Computed properties of YFeI (P-3m1)

This crystal was built from YGaI (P-3m1) by replacing Ga by Fe.

r2SCAN+D3(BJ): meta-GGA DFT (VASP), gave the structure
rev-vdW-DF2: plane-wave DFT (VASP), relaxed for itself

Computing times, on virtual CPUs of a shared Intel Xeon server
Method | k-points | One run
r2SCAN+D3(BJ) (VASP) | 10×10×3 | not given
rev-vdW-DF2 (VASP) | 10×10×3 | not given
PBEsol+DMFT (w2dynamics) | 10×10×4 | 6.3 min on 8 CPUs
One run is the wall time to compute the 6-atom cell from scratch, at fixed geometry with those k-points, plus any analysis of its bands, orbitals and charges, which differs between methods. DMFT's k-points and times are for primitive cells, which can have fewer atoms, and one run covers its bands and all the iterations of its loop.

r2SCAN+D3(BJ) tends to overstate a metal's moments. The formation energy's elemental references include the I2 molecule. The density of states is a broadened average over interpolated bands, and can be 20% or more from the value at the Fermi level itself. Bulk YFeI was computed with parallel spins. At its relaxed geometry under rev-vdW-DF2, the lower of two antiparallel starts ends within 15 meV per magnetic atom, so the true order is left open. That test may not hold for r2SCAN+D3(BJ), which finds much larger moments.

The crystal is trigonal (P-3m1). Its primitive cell in JSON:
{"lattice_angstrom": [[3.942, 0.0, 0.0], [-1.971, 3.4139, 0.0], [0.0, 0.0, 11.7208]], "species": ["Fe", "Fe", "Y", "Y", "I", "I"], "fractional": [[0.3333, 0.6667, 0.0037], [0.6667, 0.3333, 0.9963], [0.0, 0.0, 0.1666], [0.0, 0.0, 0.8334], [0.3333, 0.6667, 0.651], [0.6667, 0.3333, 0.349]]}

Formation energy (eV/atom): r2SCAN+D3(BJ) gives −0.844, rev-vdW-DF2 gives −0.915
Spin moment per atom (μB): r2SCAN+D3(BJ) gives 0.39, rev-vdW-DF2 gives 0.34
Volume per atom (Å³): r2SCAN+D3(BJ) gives 26.29, rev-vdW-DF2 gives 25.79
Density of states at E_F (states/eV per atom): r2SCAN+D3(BJ) gives 0.36, rev-vdW-DF2 gives 0.55

It has no band gap in r2SCAN+D3(BJ), and the states at the Fermi level are mainly Fe d. VdW-DF2 in the program VASP disagrees on the volume per atom, giving 28.48 Å³. The hybrid HSE06+D3(BJ) in the program VASP has no result, as it failed a test of convergence. Dynamical mean-field theory (PBEsol+DMFT in w2dynamics; U = 7.2 eV and J = 0.82 eV on Fe d; a static U of 3 eV on I p) describes the paramagnet at 600 K. Such results depend on U and J, and some true Mott insulators stay metals. The paramagnet is a Fermi liquid. It has a mass enhancement of 2.0 and unscreened d moments of up to 0.8 μB.